Trigonal Co2GaGe2 from first principles

The starting structure is a calculated one from the Alexandria database (agm005920234).

r2SCAN: meta-GGA DFT (our DFT code), gave the structure
HSE06: hybrid DFT (our DFT code), at the r2SCAN geometry
PBEsol: plane-wave DFT (VASP), relaxed for itself
MACE-MPA-0: machine-learned potential, relaxed for itself

Computing times, on virtual CPUs of a shared AMD EPYC server
Method | k-points | One run
r2SCAN (our DFT code) | 10×10×7 | 35 s on 1 CPU
r2SCAN (VASP) | 10×10×7 | not given
PBEsol (VASP) | 10×10×7 | not given
rMS-RPBEl (VASP) | 10×10×7 | not given
r2SCAN+rVV10 (VASP) | 10×10×7 | not given
HSE06 (our DFT code) | 10×10×7 | 55 s on 6 CPUs
MACE-MPA-0 | n/a | under 1 s on 1 CPU
PBEsol+DMFT (w2dynamics) | 14×14×12 | not given
One run is the wall time to compute the 5-atom cell from scratch, at fixed geometry with those k-points, plus any analysis of its bands, orbitals and charges, which differs between methods. DMFT's k-points and times are for primitive cells, which can have fewer atoms, and one run covers its bands and all the iterations of its loop.

The properties listed below are for a state with no moment on Co. HSE06 tends to make a metal's bands too wide and its moments too large, so a GGA is often nearer to measurement. The density of states is a broadened average over interpolated bands, and can be 20% or more from the value at the Fermi level itself.

Property | r2SCAN | HSE06 | PBEsol | MACE-MPA-0
Formation energy (eV/atom) | −0.085 | n/a | −0.285 | −0.221
Volume per atom (Å³) | 13.43 | n/a | 13.36 | 13.69
Bulk modulus (GPa) | n/a | n/a | 155 | 146
Density of states at E_F (states/eV per atom) | 0.33 | 0.23 | 0.34 | n/a
Shear modulus (GPa) | n/a | n/a | 66 | 60
Debye temperature from elasticity (K) | n/a | n/a | 396 | 381
Highest phonon at Γ (cm⁻¹) | n/a | n/a | 308 | 260

It has no band gap in r2SCAN, and the states at the Fermi level are mainly Co d. It has none in HSE06 either. Dynamical mean-field theory (PBEsol+DMFT in w2dynamics; U = 7.3 eV and J = 0.88 eV on Co d) describes the paramagnet at 600 K. Such results depend on U and J. The paramagnet is a Fermi liquid. It has a mass enhancement of 1.3 and no large unscreened d moment.

At 0 K, PBEsol finds no imaginary vibration at the zone centre.

The crystal is trigonal (P-3m1). Its primitive cell in fractional coordinates:
a, b, c = 4.054, 4.054, 4.718 Å; α, β, γ = 90°, 90°, 120°
Co 0.3333 0.6667 0.1522
Co 0.6667 0.3333 0.8478
Ga 0 0 0
Ge 0.3333 0.6667 0.6518
Ge 0.6667 0.3333 0.3482